Relaxed structures: SnSiC2

Shear strain was applied to SnSiC2 between [1-100] and [0001]. The strain is the decrease of the right angle between them, in hundredths of a radian. Indices refer to the conventional cell of the ordered crystal (P63mc). Only the atoms relaxed in the strained cells.

SnSiC2 (P63mc), +1.5% shear strain between [1-100] and [0001], relaxed in PBE (GPAW):
{"group": "Cm", "cell": {"a": 5.787, "b": 3.341, "c": 11.041, "beta": 90.86}, "sites": [["C", "2a", 0.1668, 0.5, 0.7345], ["C", "2a", 0.3337, 0, 0.2345], ["C", "2a", 0.4987, 0.5, 0.5124], ["C", "2a", 0.4988, 0.5, 0.0124], ["Si", "2a", 0.1657, 0.5, 0.565], ["Si", "2a", 0.3325, 0, 0.065], ["Sn", "2a", 0.0018, 0, 0.812], ["Sn", "2a", 0.002, 0, 0.312]]}

SnSiC2 (P63mc), +3% shear strain between [1-100] and [0001], relaxed in PBE (GPAW):
{"group": "Cm", "cell": {"a": 5.788, "b": 3.341, "c": 11.042, "beta": 91.72}, "sites": [["C", "2a", 0.1667, 0.5, 0.7345], ["C", "2a", 0.3343, 0, 0.2345], ["C", "2a", 0.4973, 0.5, 0.5124], ["C", "2a", 0.4978, 0.5, 0.0124], ["Si", "2a", 0.1645, 0.5, 0.565], ["Si", "2a", 0.3319, 0, 0.065], ["Sn", "2a", 0.0033, 0, 0.8121], ["Sn", "2a", 0.0042, 0, 0.3121]]}

SnSiC2 (P63mc), +4.5% shear strain between [1-100] and [0001], relaxed in PBE (GPAW):
{"group": "Cm", "cell": {"a": 5.788, "b": 3.341, "c": 11.044, "beta": 92.58}, "sites": [["C", "2a", 0.1664, 0.5, 0.7345], ["C", "2a", 0.3352, 0, 0.2346], ["C", "2a", 0.4957, 0.5, 0.5123], ["C", "2a", 0.4968, 0.5, 0.0124], ["Si", "2a", 0.1631, 0.5, 0.565], ["Si", "2a", 0.3315, 0, 0.065], ["Sn", "2a", 0.0047, 0, 0.8121], ["Sn", "2a", 0.0066, 0, 0.3121]]}
